Computed properties of LaSn2Pb (P4/mmm)

LaSn2Pb was built from LaPb3 (Pm-3m) by replacing 66.7% of the Pb by Sn in an ordered pattern.

How was it computed?
The geometry is from PBE (VASP, 450 eV cutoff) under symmetry constraints. Values from the machine-learned potential MACE-MPA-0 follow a separate relaxation.

Computing times, on virtual CPUs of a shared server
Method | k-points | One run
PBE (VASP) | 8×8×8 | 88 s on 1 CPU
MACE-MPA-0 | n/a | under 1 s on 1 CPU
One run is the wall time to compute the 4-atom cell from scratch, at fixed geometry with those k-points, plus any analysis of its bands, orbitals and charges, which differs between methods.

The density of states is a broadened average over interpolated bands, and can be 20% or more from the value at the Fermi level itself. A review of the runs doubts the density of states, as the average over energy may be far from the value at the Fermi level itself, and can even change the other way.

Where are the atoms?
The crystal is tetragonal (P4/mmm). Its primitive cell in extended XYZ format, in Å:
4
Lattice="4.8768 0 0 0 4.8654 0 0 0 4.8768" pbc="T T T"
La 0 0 0
Sn 0 2.433 2.438
Sn 2.438 2.433 0
Pb 2.438 0 2.438

What does the calculation predict?
Property | PBE | MACE-MPA-0
Formation energy (eV/atom) | −0.528 | −0.532
Volume per atom (Å³) | 28.93 | 28.69
Bulk modulus (GPa) | 52 | 53
Density of states within 0.4 eV of E_F (states/eV per atom) | 0.60 | n/a
Shear modulus (GPa) | 24 | 22
Debye temperature from elasticity (K) | 184 | 177

It has no band gap in PBE.

What is known of its stability?
At 0 K, PBE finds no imaginary vibration at the zone centre. Its PBE energy of mixing from LaPb3 and LaSn3 in the Pm-3m structure is +7 meV/atom.